Relaxed structures: SrMgAl3

One point defect at a time was put into SrMgAl3: Mg vacancy; Sr vacancy; Al interstitial. The perfect cell has 45 atoms. Its lattice was held, and the atoms relaxed.

A neutral Mg vacancy in SrMgAl3 (I-4m2), 45-atom cell, relaxed in r2SCAN:
{"group": "I-4m2", "cell": {"a": 13.426, "c": 11.777}, "sites": [["Al", "2c", 0, 0.5, 0.25], ["Al", "4e", 0, 0, 0.3886], ["Al", "8h", 0.1695, 0.3305, 0.75], ["Al", "8i", 0, 0.1683, 0.2525], ["Al", "8i", 0, 0.3368, 0.3975], ["Al", "8i", 0, 0.3615, 0.6284], ["Al", "16j", 0.1654, 0.1664, 0.1125], ["Mg", "8h", 0.1638, 0.3362, 0.25], ["Mg", "8i", 0, 0.1716, 0.7457], ["Sr", "2a", 0, 0, 0], ["Sr", "8g", 0.168, 0.168, 0.5], ["Sr", "8i", 0, 0.3286, 0.9997]]}

A neutral Mg vacancy in SrMgAl3 (I-4m2), 45-atom cell, relaxed in PBEsol:
{"group": "I-4m2", "cell": {"a": 13.312, "c": 11.719}, "sites": [["Al", "2c", 0, 0.5, 0.25], ["Al", "4e", 0, 0, 0.389], ["Al", "8h", 0.1718, 0.3282, 0.75], ["Al", "8i", 0, 0.1697, 0.2556], ["Al", "8i", 0, 0.3392, 0.4047], ["Al", "8i", 0, 0.3816, 0.6428], ["Al", "16j", 0.1642, 0.166, 0.1129], ["Mg", "8h", 0.1616, 0.3384, 0.25], ["Mg", "8i", 0, 0.1756, 0.7416], ["Sr", "2a", 0, 0, 0], ["Sr", "8g", 0.1688, 0.1688, 0.5], ["Sr", "8i", 0, 0.3257, 0.0001]]}

A neutral Sr vacancy in SrMgAl3 (I-4m2), 45-atom cell, relaxed in r2SCAN:
{"group": "I-4m2", "cell": {"a": 13.426, "c": 11.777}, "sites": [["Al", "2c", 0, 0.5, 0.25], ["Al", "4e", 0, 0, 0.3898], ["Al", "8h", 0.1679, 0.3321, 0.75], ["Al", "8i", 0, 0.1672, 0.2513], ["Al", "8i", 0, 0.3323, 0.6121], ["Al", "8i", 0, 0.3335, 0.3898], ["Al", "16j", 0.1638, 0.1653, 0.1106], ["Mg", "2d", 0, 0.5, 0.75], ["Mg", "8h", 0.1669, 0.3331, 0.25], ["Mg", "8i", 0, 0.1641, 0.751], ["Sr", "8g", 0.1673, 0.1673, 0.5], ["Sr", "8i", 0, 0.3325, 0.9991]]}

A neutral Sr vacancy in SrMgAl3 (I-4m2), 45-atom cell, relaxed in PBEsol:
{"group": "I-4m2", "cell": {"a": 13.312, "c": 11.719}, "sites": [["Al", "2c", 0, 0.5, 0.25], ["Al", "4e", 0, 0, 0.3904], ["Al", "8h", 0.1679, 0.3321, 0.75], ["Al", "8i", 0, 0.1674, 0.252], ["Al", "8i", 0, 0.3325, 0.6115], ["Al", "8i", 0, 0.3337, 0.3904], ["Al", "16j", 0.1636, 0.1652, 0.1102], ["Mg", "2d", 0, 0.5, 0.75], ["Mg", "8h", 0.1669, 0.3331, 0.25], ["Mg", "8i", 0, 0.1645, 0.7505], ["Sr", "8g", 0.1674, 0.1674, 0.5], ["Sr", "8i", 0, 0.3327, 0.9992]]}

A neutral Al interstitial in SrMgAl3 (I-4m2), 45-atom cell, relaxed in r2SCAN:
{"group": "Imm2", "cell": {"a": 13.426, "b": 13.426, "c": 11.777}, "sites": [["Al", "2a", 0, 0, 0.5842], ["Al", "2b", 0, 0.5, 0.1614], ["Al", "2b", 0, 0.5, 0.7179], ["Al", "2b", 0, 0.5, 0.9397], ["Al", "4c", 0.1599, 0, 0.442], ["Al", "4c", 0.1616, 0, 0.2249], ["Al", "4c", 0.1792, 0.5, 0.0727], ["Al", "4d", 0, 0.1578, 0.9387], ["Al", "4d", 0, 0.1641, 0.7209], ["Al", "4d", 0, 0.3269, 0.5907], ["Al", "8e", 0.1571, 0.344, 0.2243], ["Al", "8e", 0.1631, 0.1674, 0.0858], ["Al", "8e", 0.1689, 0.3324, 0.4508], ["Mg", "2a", 0, 0, 0.0843], ["Mg", "4c", 0.1761, 0.5, 0.5918], ["Mg", "4d", 0, 0.3174, 0.0688], ["Mg", "8e", 0.1703, 0.1643, 0.5866], ["Sr", "2b", 0, 0.5, 0.4037], ["Sr", "4c", 0.1687, 0, 0.8343], ["Sr", "4d", 0, 0.1696, 0.3367], ["Sr", "8e", 0.1693, 0.3312, 0.8314]]}

A neutral Al interstitial in SrMgAl3 (I-4m2), 45-atom cell, relaxed in PBEsol:
{"group": "Imm2", "cell": {"a": 13.312, "b": 13.312, "c": 11.719}, "sites": [["Al", "2a", 0, 0, 0.5849], ["Al", "2b", 0, 0.5, 0.1642], ["Al", "2b", 0, 0.5, 0.7182], ["Al", "2b", 0, 0.5, 0.9394], ["Al", "4c", 0.1588, 0, 0.4417], ["Al", "4c", 0.1613, 0, 0.2256], ["Al", "4c", 0.179, 0.5, 0.0703], ["Al", "4d", 0, 0.1562, 0.9378], ["Al", "4d", 0, 0.164, 0.7212], ["Al", "4d", 0, 0.3269, 0.5907], ["Al", "8e", 0.1554, 0.3451, 0.2251], ["Al", "8e", 0.1629, 0.1677, 0.0866], ["Al", "8e", 0.1691, 0.3323, 0.4503], ["Mg", "2a", 0, 0, 0.085], ["Mg", "4c", 0.1763, 0.5, 0.592], ["Mg", "4d", 0, 0.3174, 0.0664], ["Mg", "8e", 0.1711, 0.1644, 0.5873], ["Sr", "2b", 0, 0.5, 0.4051], ["Sr", "4c", 0.1693, 0, 0.8337], ["Sr", "4d", 0, 0.1699, 0.3365], ["Sr", "8e", 0.1696, 0.3309, 0.8312]]}
